Relaxed structures: MgTe

In MgTe, one Mg atom in 24 was replaced by Ca or Bi. All runs used one cell of 48 atoms, in which the atoms and the lattice relaxed.

Ca substituting for Mg in MgTe (P63/mmc), 1 in 24, relaxed in r2SCAN:
{"group": "R-3", "cell": {"a": 14.612, "c": 20.711}, "sites": [["Ca", "3a", 0, 0, 0], ["Mg", "3b", 0, 0, 0.5], ["Mg", "6c", 0, 0, 0.169], ["Mg", "6c", 0, 0, 0.3336], ["Mg", "9d", 0, 0.5, 0.5], ["Mg", "9e", 0, 0.5, 0], ["Mg", "18f", 0.0004, 0.5002, 0.3333], ["Mg", "18f", 0.002, 0.5011, 0.1656], ["Te", "18f", 0.0001, 0.1663, 0.4168], ["Te", "18f", 0.0004, 0.8336, 0.2505], ["Te", "18f", 0.0004, 0.171, 0.0874], ["Te", "18f", 0.0005, 0.6656, 0.7487]]}

Ca substituting for Mg in MgTe (P63/mmc), 1 in 24, relaxed in PBEsol:
{"group": "R-3", "cell": {"a": 14.504, "c": 20.552}, "sites": [["Ca", "3a", 0, 0, 0], ["Mg", "3b", 0, 0, 0.5], ["Mg", "6c", 0, 0, 0.1686], ["Mg", "6c", 0, 0, 0.3334], ["Mg", "9d", 0, 0.5, 0.5], ["Mg", "9e", 0, 0.5, 0], ["Mg", "18f", 0.0002, 0.5003, 0.6665], ["Mg", "18f", 0.0023, 0.5008, 0.1655], ["Te", "18f", 0.0002, 0.8334, 0.2504], ["Te", "18f", 0.0003, 0.8339, 0.5834], ["Te", "18f", 0.0005, 0.6657, 0.7489], ["Te", "18f", 0.0007, 0.171, 0.0874]]}

Bi substituting for Mg in MgTe (P63/mmc), 1 in 24, relaxed in r2SCAN:
{"group": "R-3", "cell": {"a": 14.625, "c": 20.803}, "sites": [["Bi", "3a", 0, 0, 0], ["Mg", "3b", 0, 0, 0.5], ["Mg", "6c", 0, 0, 0.1709], ["Mg", "6c", 0, 0, 0.3339], ["Mg", "9d", 0, 0.5, 0.5], ["Mg", "9e", 0, 0.5, 0], ["Mg", "18f", 0.0026, 0.5008, 0.3333], ["Mg", "18f", 0.0038, 0.4995, 0.1649], ["Te", "18f", 0, 0.6661, 0.7495], ["Te", "18f", 0.0001, 0.8331, 0.2505], ["Te", "18f", 0.0008, 0.1723, 0.0871], ["Te", "18f", 0.0009, 0.8344, 0.5835]]}

Bi substituting for Mg in MgTe (P63/mmc), 1 in 24, relaxed in PBEsol:
{"group": "R-3", "cell": {"a": 14.518, "c": 20.643}, "sites": [["Bi", "3a", 0, 0, 0], ["Mg", "3b", 0, 0, 0.5], ["Mg", "6c", 0, 0, 0.1703], ["Mg", "6c", 0, 0, 0.3335], ["Mg", "9d", 0, 0.5, 0.5], ["Mg", "9e", 0, 0.5, 0], ["Mg", "18f", 0.002, 0.5003, 0.3334], ["Mg", "18f", 0.0043, 0.4993, 0.1649], ["Te", "18f", 0.0001, 0.8329, 0.2503], ["Te", "18f", 0.0001, 0.3337, 0.2502], ["Te", "18f", 0.0013, 0.1725, 0.0869], ["Te", "18f", 0.0014, 0.8347, 0.5838]]}
